Relaxed structures: Ga3N2P

In Ga3N2P, one Ga atom in 12 (next to 3 N and 1 P) was replaced by Ge or Sn. All runs used one cell of 24 atoms, in which the atoms and the lattice relaxed.

Ge substituting for Ga (next to 3 N and 1 P) in Ga3N2P (R3), 1 in 12, relaxed in r2SCAN (VASP):
24
Lattice="-5.9533 0 0 -2.9766 -5.1557 0 -2.9766 -1.7186 11.1296" pbc="T T T"
Ga -8.93 -5.156 0.026
P -5.953 -3.437 1.957
N -8.93 -5.156 2.103
P -2.977 -1.719 2.2
Ga -4.743 -5.097 2.904
Ga -7.996 -3.656 2.904
Ga -5.122 -1.559 2.904
N -4.918 -5.097 4.87
N -7.908 -3.504 4.87
N -5.034 -1.711 4.87
Ga -2.977 -1.719 5.257
Ga -8.93 -5.156 5.487
Ga -5.953 -3.437 5.573
P -2.977 -1.719 7.552
N -5.953 -3.437 7.652
P -8.93 -5.156 7.791
Ga -5.138 -4.997 8.469
Ga -7.712 -3.364 8.469
Ga -5.01 -1.951 8.469
N -5.108 -5.149 10.445
N -7.858 -3.313 10.445
N -4.893 -1.849 10.445
Ge -8.93 -5.156 10.747
Ga -5.953 -3.437 11.055

Ge substituting for Ga (next to 3 N and 1 P) in Ga3N2P (R3), 1 in 12, relaxed in PBEsol (Quantum ESPRESSO):
24
Lattice="-5.9387 0 0 -2.9694 -5.1431 0 -2.9694 -1.7144 11.1037" pbc="T T T"
Ga -8.908 -5.143 0.033
P -5.939 -3.429 1.933
N -8.908 -5.143 2.094
P -2.969 -1.714 2.21
Ga -4.727 -5.073 2.901
Ga -7.969 -3.655 2.901
Ga -5.12 -1.557 2.901
N -4.905 -5.08 4.863
N -7.886 -3.499 4.863
N -5.026 -1.708 4.863
Ga -2.969 -1.714 5.22
Ga -8.908 -5.143 5.482
Ga -5.939 -3.429 5.563
P -2.969 -1.714 7.515
N -5.939 -3.429 7.63
P -8.908 -5.143 7.791
Ga -5.137 -4.986 8.452
Ga -7.688 -3.344 8.452
Ga -4.991 -1.956 8.452
N -5.098 -5.137 10.424
N -7.838 -3.303 10.424
N -4.88 -1.847 10.424
Ge -8.908 -5.143 10.696
Ga -5.939 -3.429 11.037

Sn substituting for Ga (next to 3 N and 1 P) in Ga3N2P (R3), 1 in 12, relaxed in r2SCAN (VASP):
24
Lattice="-5.997 0 0 -2.9985 -5.1935 0 -2.9985 -1.7312 11.194" pbc="T T T"
Ga -8.995 -5.194 0.007
N -8.995 -5.194 2.122
P -5.997 -3.462 2.092
P -2.998 -1.731 2.207
Ga -4.765 -5.158 2.943
Ga -8.082 -3.682 2.943
Ga -5.145 -1.547 2.943
N -4.945 -5.147 4.913
N -7.981 -3.531 4.913
N -5.064 -1.709 4.913
Ga -2.998 -1.731 5.284
Ga -8.995 -5.194 5.534
Ga -5.997 -3.462 5.586
P -2.998 -1.731 7.572
N -5.997 -3.462 7.671
P -8.995 -5.194 7.868
Ga -5.21 -5.035 8.496
Ga -7.753 -3.358 8.496
Ga -5.028 -1.994 8.496
N -5.267 -5.187 10.474
N -7.855 -3.232 10.474
N -4.868 -1.968 10.474
Sn -8.995 -5.194 10.79
Ga -5.997 -3.462 11.11

Sn substituting for Ga (next to 3 N and 1 P) in Ga3N2P (R3), 1 in 12, relaxed in PBEsol (Quantum ESPRESSO):
24
Lattice="-5.9828 0 0 -2.9914 -5.1812 0 -2.9914 -1.7271 11.1703" pbc="T T T"
Ga -8.974 -5.181 0.013
N -8.974 -5.181 2.109
P -5.983 -3.454 2.076
P -2.991 -1.727 2.213
Ga -4.749 -5.14 2.938
Ga -8.06 -3.68 2.938
Ga -5.14 -1.542 2.938
N -4.933 -5.131 4.904
N -7.96 -3.525 4.904
N -5.055 -1.706 4.904
Ga -2.991 -1.727 5.254
Ga -8.974 -5.181 5.527
Ga -5.983 -3.454 5.574
P -2.991 -1.727 7.543
N -5.983 -3.454 7.65
P -8.974 -5.181 7.86
Ga -5.205 -5.023 8.482
Ga -7.73 -3.343 8.482
Ga -5.013 -1.996 8.482
N -5.255 -5.176 10.456
N -7.837 -3.224 10.456
N -4.856 -1.963 10.456
Sn -8.974 -5.181 10.754
Ga -5.983 -3.454 11.092
